Monoclinic ZrNb2MoN4 from first principles

ZrNb2MoN4 was modelled from TiNb2MoN4 (P2/m; itself made from MoN by substitution) by replacing Ti by Zr.

The geometry is from PBEsol (VASP, 520 eV cutoff) under symmetry constraints. Values from the machine-learned potential PET-OMat-S follow a separate relaxation.

Computing times, on virtual CPUs of a shared server
Method | k-points | One run
PBEsol (VASP) | 8×13×7 | 4 min on 2 CPUs
LAK (VASP) | 8×13×7 | 4.2 min on 6 CPUs
PET-OMat-S | n/a | under 1 s on 1 CPU
One run is the wall time to compute the 8-atom cell from scratch, at fixed geometry with those k-points, plus any analysis of its bands, orbitals and charges, which differs between methods.

The density of states is a broadened average over interpolated bands, and can be 20% or more from the value at the Fermi level itself.

The crystal is monoclinic (P2/m). Its primitive cell in POSCAR format:
ZrNb2MoN4
1.0
5.0579 0 0.0062
0 -2.9294 0
-0.007 0 -5.7968
N Zr Nb Mo
4 1 2 1
Direct
0.1739 0.5 0.7422
0.3404 0 0.256
0.6596 0 0.744
0.8261 0.5 0.2578
0 0 0
0 0 0.5
0.5 0.5 0
0.5 0.5 0.5

Method | Formation energy (eV/atom) | Volume per atom (Å³) | Bulk modulus (GPa) | Density of states at E_F (states/eV per atom)
PBEsol | −1.151 | 10.74 | n/a | 0.29
PET-OMat-S | −0.914 | 11.18 | 279 | n/a

It has no band gap in PBEsol, and the states at the Fermi level are mainly Nb d and Mo d.

At 0 K, PET-OMat-S finds it unstable, with imaginary vibration at the zone centre (down to 89i cm⁻¹).